Relaxed structures: MoSTe

Sheets with different numbers of (010) layers were taken from layered MoSTe, stacked as in the bulk. Indices refer to the conventional cell of the ordered crystal (Imm2). Each sheet stands free in vacuum, and its atoms and in-plane lattice relaxed.

MoSTe (Imm2), relaxed in r2SCAN+rVV10 (VASP):
{"group": "Imm2", "cell": {"a": 3.352, "b": 27.82, "c": 5.76}, "sites": [["Mo", "2a", 0, 0, 0.6969], ["Mo", "2b", 0, 0.5, 0.7276], ["Mo", "4d", 0, 0.2502, 0.2879], ["S", "4d", 0, 0.0549, 0.3767], ["S", "4d", 0, 0.3018, 0.6209], ["Te", "4d", 0, 0.1806, 0.6203], ["Te", "4d", 0, 0.4336, 0.382]]}

MoSTe (Imm2), relaxed in rev-vdW-DF2 (Quantum ESPRESSO):
{"group": "Imm2", "cell": {"a": 3.349, "b": 27.689, "c": 5.745}, "sites": [["Mo", "2a", 0, 0, 0.7292], ["Mo", "2b", 0, 0.5, 0.6996], ["Mo", "4d", 0, 0.2499, 0.2857], ["S", "4d", 0, 0.1974, 0.619], ["S", "4d", 0, 0.4444, 0.3788], ["Te", "4d", 0, 0.0673, 0.3839], ["Te", "4d", 0, 0.3201, 0.6182]]}

A sheet of MoSTe (Imm2), 1 layer, relaxed in r2SCAN+rVV10 (VASP):
6
Lattice="5.7734 0 0 0 3.3552 0 0 0 16.733" pbc="T T F"
Te 5.093 1.678 6.522
S 2.184 0 6.841
Mo 4.031 0 8.367
Mo 1.318 1.678 8.367
S 2.184 0 9.892
Te 5.093 1.678 10.211

A sheet of MoSTe (Imm2), 1 layer, relaxed in rev-vdW-DF2 (Quantum ESPRESSO):
6
Lattice="5.7532 0 0 0 3.3505 0 0 0 16.733" pbc="T T F"
Te 5.075 1.675 6.505
S 2.177 0 6.83
Mo 4.022 0 8.367
Mo 1.31 1.675 8.367
S 2.177 0 9.903
Te 5.075 1.675 10.228

A sheet of MoSTe (Imm2), 2 layers, relaxed in r2SCAN+rVV10 (VASP):
12
Lattice="5.7564 0 0 0 3.3507 0 0 0 23.7019" pbc="T T F"
Te 5.077 1.675 6.474
S 2.182 0 6.792
Mo 4.022 0 8.325
Mo 1.316 1.675 8.315
S 2.174 0 9.846
Te 5.087 1.675 10.171
Te 3.564 0 13.374
S 0.687 1.675 13.862
Mo 1.647 0 15.307
Mo 4.529 1.675 15.302
S 3.564 0 16.743
Te 0.69 1.675 17.237

A sheet of MoSTe (Imm2), 2 layers, relaxed in rev-vdW-DF2 (Quantum ESPRESSO):
12
Lattice="5.7391 0 0 0 3.3474 0 0 0 23.7019" pbc="T T F"
Te 5.067 1.674 6.474
S 2.183 0 6.796
Mo 4.021 0 8.341
Mo 1.316 1.674 8.33
S 2.174 0 9.873
Te 5.079 1.674 10.203
Te 3.546 0 13.347
S 0.678 1.674 13.83
Mo 1.634 0 15.29
Mo 4.508 1.674 15.289
S 3.547 0 16.743
Te 0.681 1.674 17.233
